Relaxed structures: LiBO2

A uniaxial stress strained LiBO2 along [001]. Positive strain is tensile. The atoms and the rest of the lattice relaxed, so that the only stress is the imposed one.

LiBO2 (P21/c), relaxed in revTPSS (VASP):
{"group": "P2_1/c", "cell": {"a": 5.856, "b": 4.375, "c": 6.394, "beta": 115.57}, "sites": [["B", "4e", 0.1247, 0.1731, 0.7722], ["Li", "4e", 0.4345, 0.7073, 0.8442], ["O", "4e", 0.0863, 0.6479, 0.2589], ["O", "4e", 0.3559, 0.2258, 0.3162]]}

LiBO2 (P21/c), -0.75% uniaxial strain along [001], relaxed in PBEsol (VASP):
{"group": "P2_1/c", "cell": {"a": 5.86, "b": 4.369, "c": 6.357, "beta": 115.38}, "sites": [["B", "4e", 0.1244, 0.177, 0.7721], ["Li", "4e", 0.4323, 0.713, 0.8431], ["O", "4e", 0.0848, 0.6427, 0.2589], ["O", "4e", 0.3551, 0.2227, 0.3158]]}

LiBO2 (P21/c), -1.5% uniaxial strain along [001], relaxed in PBEsol (VASP):
{"group": "P2_1/c", "cell": {"a": 5.873, "b": 4.371, "c": 6.309, "beta": 115.66}, "sites": [["B", "4e", 0.124, 0.1772, 0.7716], ["Li", "4e", 0.4312, 0.7129, 0.842], ["O", "4e", 0.0847, 0.6424, 0.2591], ["O", "4e", 0.354, 0.2224, 0.3142]]}

LiBO2 (P21/c), -1.5% uniaxial strain along [001], relaxed in revTPSS (VASP):
{"group": "P2_1/c", "cell": {"a": 5.887, "b": 4.367, "c": 6.298, "beta": 115.66}, "sites": [["B", "4e", 0.1237, 0.1801, 0.771], ["Li", "4e", 0.4338, 0.7206, 0.8445], ["O", "4e", 0.0863, 0.6413, 0.2606], ["O", "4e", 0.3531, 0.2192, 0.3127]]}

LiBO2 (P21/c), -2.25% uniaxial strain along [001], relaxed in PBEsol (VASP):
{"group": "P2_1/c", "cell": {"a": 5.886, "b": 4.372, "c": 6.261, "beta": 115.93}, "sites": [["B", "4e", 0.1237, 0.1775, 0.7711], ["Li", "4e", 0.4301, 0.7128, 0.8408], ["O", "4e", 0.0845, 0.6421, 0.2593], ["O", "4e", 0.3529, 0.2221, 0.3126]]}

LiBO2 (P21/c), -2.25% uniaxial strain along [001], relaxed in revTPSS (VASP):
{"group": "P2_1/c", "cell": {"a": 5.933, "b": 4.38, "c": 6.254, "beta": 117.62}, "sites": [["B", "4e", 0.1239, 0.174, 0.7705], ["Li", "4e", 0.425, 0.7064, 0.8324], ["O", "4e", 0.0848, 0.6466, 0.2595], ["O", "4e", 0.3522, 0.2262, 0.3099]]}

LiBO2 (P21/c), -2.25% uniaxial strain along [001], other dimensions held, relaxed in PBEsol (VASP):
{"group": "P2_1/c", "cell": {"a": 5.823, "b": 4.368, "c": 6.26, "beta": 114.65}, "sites": [["B", "4e", 0.1245, 0.1773, 0.7723], ["Li", "4e", 0.4314, 0.7129, 0.8438], ["O", "4e", 0.0855, 0.6424, 0.2594], ["O", "4e", 0.3553, 0.2214, 0.3161]]}

LiBO2 (P21/c), -2.25% uniaxial strain along [001], other dimensions held, relaxed in revTPSS (VASP):
{"group": "P2_1/c", "cell": {"a": 5.831, "b": 4.375, "c": 6.25, "beta": 115.06}, "sites": [["B", "4e", 0.1248, 0.1741, 0.7724], ["Li", "4e", 0.4299, 0.7073, 0.841], ["O", "4e", 0.0864, 0.6466, 0.2594], ["O", "4e", 0.3556, 0.2244, 0.3157]]}
